Relaxed structures: NiAl3

In NiAl3, every Ni atom was replaced by Ir or Pt. Each began in the structure of NiAl3, and the atoms and the lattice relaxed within its symmetry.

IrAl3 (C2/m), relaxed in PBEsol (VASP):
{"group": "C2/m", "cell": {"a": 8.82, "b": 2.904, "c": 4.576, "beta": 98.48}, "sites": [["Al", "2b", 0, 0.5, 0], ["Al", "4i", 0.241, 0.5, 0.7404], ["Ir", "2c", 0, 0, 0.5]]}

PtAl3 (C2/m), relaxed in PBEsol (VASP):
{"group": "C2/m", "cell": {"a": 8.661, "b": 3.093, "c": 4.589, "beta": 98.29}, "sites": [["Al", "2b", 0, 0.5, 0], ["Al", "4i", 0.2436, 0.5, 0.7441], ["Pt", "2c", 0, 0, 0.5]]}

IrAl3 (C2/m), held on the lattice of NiAl3, relaxed in PBEsol (VASP):
{"group": "C2/m", "cell": {"a": 8.859, "b": 2.797, "c": 4.6, "beta": 102.23}, "sites": [["Al", "2b", 0, 0.5, 0], ["Al", "4i", 0.2403, 0.5, 0.7426], ["Ir", "2c", 0, 0, 0.5]]}
